Relaxed structures: HfTiMoNi

Films of HfTiMoNi with (110) faces were cut to different thicknesses. Each has the bulk's composition, and bare surfaces. The in-plane lattice was held at the bulk's, and all atoms relaxed.

HfTiMoNi (P4mm), relaxed in PBEsol (our DFT code):
{"group": "P4mm", "cell": {"a": 3.174, "c": 6.135}, "sites": [["Hf", "1a", 0, 0, 0.0006], ["Mo", "1b", 0.5, 0.5, 0.7272], ["Ni", "1b", 0.5, 0.5, 0.251], ["Ti", "1a", 0, 0, 0.4953]]}

HfTiMoNi (P4mm), relaxed in vdW-DF-C09 (SIESTA):
{"group": "P4mm", "cell": {"a": 3.175, "c": 6.151}, "sites": [["Hf", "1a", 0, 0, 0.0008], ["Mo", "1b", 0.5, 0.5, 0.7277], ["Ni", "1b", 0.5, 0.5, 0.2512], ["Ti", "1a", 0, 0, 0.4945]]}

The (110) surface of HfTiMoNi (P4mm), 4.5 Å film, relaxed in r2SCAN (our DFT code):
8
Lattice="6.1882 0 0 0 4.5209 0 0 0 15.2442" pbc="T T F"
Hf 0.026 2.26 6.465
Mo 1.653 0 6.584
Ti 3.098 2.26 6.637
Ni 4.665 0 6.792
Ni 4.665 2.26 8.452
Ti 3.098 0 8.607
Mo 1.653 2.26 8.66
Hf 0.026 0 8.779

The (110) surface of HfTiMoNi (P4mm), 4.5 Å film, relaxed in PBEsol (our DFT code):
8
Lattice="6.1347 0 0 0 4.4884 0 0 0 15.2442" pbc="T T F"
Hf 0.022 2.244 6.451
Mo 1.636 0 6.623
Ti 3.078 2.244 6.62
Ni 4.624 0 6.797
Ni 4.624 2.244 8.447
Ti 3.078 0 8.624
Mo 1.636 2.244 8.621
Hf 0.022 0 8.793

The (110) surface of HfTiMoNi (P4mm), 4.5 Å film, relaxed in vdW-DF-C09 (SIESTA):
8
Lattice="6.1506 0 0 0 4.4901 0 0 0 15.2442" pbc="T T F"
Hf 0.027 2.245 6.462
Mo 1.639 0 6.602
Ti 3.086 2.245 6.616
Ni 4.633 0 6.793
Ni 4.633 2.245 8.451
Ti 3.086 0 8.628
Mo 1.639 2.245 8.642
Hf 0.027 0 8.783

The (110) surface of HfTiMoNi (P4mm), 6.7 Å film, relaxed in r2SCAN (our DFT code):
12
Lattice="6.1882 0 0 0 4.5209 0 0 0 17.4884" pbc="T T F"
Hf 0.035 2.26 6.414
Mo 1.73 0 6.498
Ni 4.616 0 6.693
Ti 3.139 2.26 6.711
Ti 3.069 0 8.744
Hf 6.157 0 8.744
Mo 1.582 2.26 8.744
Ni 4.669 2.26 8.744
Ni 4.616 0 10.796
Ti 3.139 2.26 10.778
Mo 1.73 0 10.991
Hf 0.035 2.26 11.074

The (110) surface of HfTiMoNi (P4mm), 6.7 Å film, relaxed in PBEsol (our DFT code):
12
Lattice="6.1347 0 0 0 4.4884 0 0 0 17.4884" pbc="T T F"
Hf 0.032 2.244 6.42
Mo 1.71 0 6.534
Ni 4.578 0 6.692
Ti 3.109 2.244 6.712
Ti 3.053 0 8.744
Hf 6.105 0 8.744
Mo 1.571 2.244 8.744
Ni 4.632 2.244 8.744
Ni 4.578 0 10.796
Ti 3.109 2.244 10.776
Mo 1.71 0 10.954
Hf 0.032 2.244 11.069

The (110) surface of HfTiMoNi (P4mm), 6.7 Å film, relaxed in vdW-DF-C09 (SIESTA):
12
Lattice="6.1506 0 0 0 4.4901 0 0 0 17.4884" pbc="T T F"
Hf 0.032 2.245 6.428
Mo 1.704 0 6.519
Ni 4.589 0 6.701
Ti 3.124 2.245 6.697
Ti 3.065 0 8.744
Hf 6.123 0 8.744
Mo 1.582 2.245 8.744
Ni 4.64 2.245 8.744
Ni 4.589 0 10.788
Ti 3.124 2.245 10.791
Mo 1.704 0 10.969
Hf 0.032 2.245 11.06

The (110) surface of HfTiMoNi (P4mm), 9.0 Å film, relaxed in r2SCAN (our DFT code):
16
Lattice="6.1882 0 0 0 4.5209 0 0 0 19.7326" pbc="T T F"
Hf 0.04 2.26 6.441
Mo 1.731 0 6.516
Ni 4.614 0 6.711
Ti 3.137 2.26 6.668
Ti 3.1 0 8.74
Hf 6.16 0 8.722
Mo 1.632 2.26 8.725
Ni 4.659 2.26 8.657
Mo 1.632 0 11.008
Ti 3.1 2.26 10.992
Hf 6.16 2.26 11.011
Ni 4.659 0 11.075
Ni 4.614 2.26 13.021
Ti 3.137 0 13.064
Mo 1.731 2.26 13.217
Hf 0.04 0 13.291

The (110) surface of HfTiMoNi (P4mm), 9.0 Å film, relaxed in PBEsol (our DFT code):
16
Lattice="6.1347 0 0 0 4.4884 0 0 0 19.7326" pbc="T T F"
Hf 0.04 2.244 6.452
Mo 1.711 0 6.569
Ni 4.576 0 6.719
Ti 3.11 2.244 6.671
Hf 6.106 0 8.732
Mo 1.62 2.244 8.73
Ni 4.616 2.244 8.658
Ti 3.078 0 8.751
Mo 1.62 0 11.002
Ti 3.078 2.244 10.981
Hf 6.106 2.244 11.001
Ni 4.616 0 11.075
Ni 4.576 2.244 13.014
Ti 3.11 0 13.062
Mo 1.711 2.244 13.164
Hf 0.04 0 13.281

The (110) surface of HfTiMoNi (P4mm), 9.0 Å film, relaxed in vdW-DF-C09 (SIESTA):
16
Lattice="6.1506 0 0 0 4.4901 0 0 0 19.7326" pbc="T T F"
Hf 0.042 2.245 6.457
Mo 1.707 0 6.55
Ni 4.586 0 6.719
Ti 3.128 2.245 6.667
Hf 6.121 0 8.73
Mo 1.624 2.245 8.731
Ni 4.625 2.245 8.676
Ti 3.087 0 8.751
Mo 1.624 0 11.001
Ti 3.087 2.245 10.982
Hf 6.121 2.245 11.002
Ni 4.625 0 11.057
Ni 4.586 2.245 13.014
Ti 3.128 0 13.066
Mo 1.707 2.245 13.182
Hf 0.042 0 13.275

The (110) surface of HfTiMoNi (P4mm), 11.2 Å film, relaxed in r2SCAN (our DFT code):
20
Lattice="6.1882 0 0 0 4.5209 0 0 0 21.9768" pbc="T T F"
Hf 0.043 2.26 6.418
Mo 1.724 0 6.506
Ti 3.135 2.26 6.648
Ni 4.617 0 6.699
Ti 3.1 0 8.743
Hf 6.174 0 8.719
Mo 1.637 2.26 8.713
Ni 4.656 2.26 8.668
Mo 1.676 0 10.988
Ni 4.638 0 10.988
Ti 3.119 2.26 10.988
Hf 6.169 2.26 10.988
Ti 3.1 0 13.233
Hf 6.174 0 13.258
Mo 1.637 2.26 13.264
Ni 4.656 2.26 13.309
Ni 4.617 0 15.278
Ti 3.135 2.26 15.328
Mo 1.724 0 15.471
Hf 0.043 2.26 15.559

The (110) surface of HfTiMoNi (P4mm), 11.2 Å film, relaxed in PBEsol (our DFT code):
20
Lattice="6.1347 0 0 0 4.4884 0 0 0 21.9768" pbc="T T F"
Hf 0.042 2.244 6.441
Mo 1.703 0 6.578
Ni 4.581 0 6.714
Ti 3.112 2.244 6.655
Hf 6.117 0 8.738
Mo 1.627 2.244 8.727
Ni 4.613 2.244 8.671
Ti 3.078 0 8.759
Mo 1.664 0 10.988
Ni 4.592 0 10.988
Ti 3.095 2.244 10.988
Hf 6.113 2.244 10.988
Ti 3.078 0 13.218
Hf 6.117 0 13.238
Mo 1.627 2.244 13.25
Ni 4.613 2.244 13.305
Ni 4.581 0 15.262
Ti 3.112 2.244 15.322
Mo 1.703 0 15.399
Hf 0.042 2.244 15.536

The (110) surface of HfTiMoNi (P4mm), 11.2 Å film, relaxed in vdW-DF-C09 (SIESTA):
20
Lattice="6.1506 0 0 0 4.4901 0 0 0 21.9768" pbc="T T F"
Hf 0.045 2.245 6.446
Mo 1.702 0 6.554
Ti 3.129 2.245 6.649
Ni 4.592 0 6.716
Hf 6.133 0 8.737
Mo 1.632 2.245 8.726
Ni 4.624 2.245 8.689
Ti 3.087 0 8.758
Mo 1.66 0 10.988
Ni 4.601 0 10.988
Ti 3.105 2.245 10.988
Hf 6.126 2.245 10.988
Ti 3.087 0 13.219
Hf 6.133 0 13.24
Mo 1.632 2.245 13.251
Ni 4.624 2.245 13.288
Ni 4.592 0 15.261
Ti 3.129 2.245 15.328
Mo 1.702 0 15.423
Hf 0.045 2.245 15.531
